Relaxed structures: Bi2Sb2Se3Te3

The amount of I in Bi2Sb2Se3Te3 was varied, by putting it in place of one Te atom (site 2 of 3) in cells of 30 and 20 atoms. In each cell the atoms and the lattice relaxed.

Bi2Sb2Se3Te3 (R3m), relaxed in rVV10 (our DFT code):
{"group": "R3m", "cell": {"a": 4.307, "c": 59.747}, "sites": [["Bi", "3a", 0, 0, 0.2002], ["Bi", "3a", 0, 0, 0.6961], ["Sb", "3a", 0, 0, 0.3002], ["Sb", "3a", 0, 0, 0.8042], ["Se", "3a", 0, 0, 0.5019], ["Se", "3a", 0, 0, 0.893], ["Se", "3a", 0, 0, 0.9979], ["Te", "3a", 0, 0, 0.1084], ["Te", "3a", 0, 0, 0.3935], ["Te", "3a", 0, 0, 0.6045]]}

Bi2Sb2Se3Te3 (R3m), relaxed in LDA (CP2K):
{"group": "R3m", "cell": {"a": 4.19, "c": 57.816}, "sites": [["Bi", "3a", 0, 0, 0.2003], ["Bi", "3a", 0, 0, 0.6959], ["Sb", "3a", 0, 0, 0.3003], ["Sb", "3a", 0, 0, 0.8046], ["Se", "3a", 0, 0, 0.502], ["Se", "3a", 0, 0, 0.8936], ["Se", "3a", 0, 0, 0.9976], ["Te", "3a", 0, 0, 0.1081], ["Te", "3a", 0, 0, 0.3938], ["Te", "3a", 0, 0, 0.6039]]}

I substituting for Te (site 2 of 3) in Bi2Sb2Se3Te3 (R3m), 11.1% I, relaxed in rVV10 (our DFT code):
30
Lattice="-6.5193 3.7712 -0.0081 0.0063 -7.5315 -0.0081 2.2087 1.2752 19.9044" pbc="T T T"
Bi 0.007 -2.512 1.752
Bi -2.172 1.262 1.752
Bi -4.33 -2.5 1.884
Te -0.002 -5.015 3.581
Te -2.16 -1.247 3.584
Te -4.344 2.506 3.581
Te -2.155 -3.755 6.503
Te -4.33 0.011 6.503
Te 0.025 0.014 6.496
Sb -4.321 -2.495 8.226
Sb 0.01 -2.499 8.219
Sb -2.159 1.259 8.219
Se 0.018 -5.007 10.042
Se -2.162 -1.248 10.015
Se -4.327 2.519 10.042
Bi -2.153 -3.762 11.912
Bi -4.334 0.016 11.912
Bi 0.019 0.011 11.92
Se -4.358 -2.516 13.433
Se 0.036 -2.512 13.445
Se -2.158 1.287 13.445
I -2.128 -1.229 16.147
Te 0.048 -4.999 16.215
Te -4.305 2.541 16.215
Sb -2.127 -3.915 17.978
Sb -4.454 0.115 17.978
Sb 0.198 0.114 18.006
Se 0.1 -2.52 19.731
Se 2.155 1.244 19.723
Se -2.133 1.347 19.731

I substituting for Te (site 2 of 3) in Bi2Sb2Se3Te3 (R3m), 11.1% I, relaxed in LDA (CP2K):
30
Lattice="-6.368 3.7204 -0.0104 0.038 -7.375 -0.0104 2.1588 1.2464 18.9252" pbc="T T T"
Bi 0.024 -2.457 1.677
Bi -4.205 -2.428 1.731
Bi -2.116 1.249 1.677
Te -2.116 -1.222 3.45
Te 0.02 -4.916 3.461
Te -4.248 2.475 3.461
Te -2.07 -3.662 6.111
Te -4.206 0.039 6.111
Te 0.026 0.015 6.122
Sb -4.203 -2.426 7.811
Sb 0.025 -2.449 7.824
Sb -2.109 1.246 7.824
Se 0.048 -4.897 9.534
Se -2.088 -1.205 9.518
Se -4.217 2.491 9.534
Bi -2.056 -3.655 11.326
Bi -4.194 0.048 11.326
Bi 0.042 0.024 11.336
Se 0.062 -2.452 12.838
Se -4.211 -2.431 12.827
Se -2.093 1.28 12.838
Te 0.076 -4.888 15.347
I -2.056 -1.187 15.325
Te -4.196 2.51 15.347
Sb -2.061 -3.813 17.095
Sb -4.333 0.121 17.095
Sb 0.172 0.099 17.127
Se 0.082 -2.449 18.763
Se 2.114 1.22 18.764
Se -2.08 1.296 18.763

I substituting for Te (site 2 of 3) in Bi2Sb2Se3Te3 (R3m), 16.7% I, relaxed in rVV10 (our DFT code):
20
Lattice="-2.1716 3.7613 0 -4.3415 0.001 -0.0006 0.0045 2.5102 39.818" pbc="T T T"
Bi -2.171 1.254 1.969
Te -4.341 2.509 3.709
Te -2.171 3.762 6.573
Sb -2.171 1.254 8.317
Se -4.341 2.509 10.096
Bi -2.17 3.762 12.002
Se -2.169 1.255 13.523
Te -4.34 2.509 16.196
Sb -2.169 3.763 17.918
Se -2.168 1.256 19.741
Bi -4.339 2.51 21.615
Te -2.169 3.763 23.43
Te -4.339 5.018 26.29
Sb -4.338 2.511 28.019
Se -2.167 3.764 29.844
Bi -4.338 5.018 31.722
Se -4.337 2.511 33.252
I -2.168 3.763 36.128
Sb -4.339 5.018 38.111
Se -4.338 2.511 39.628
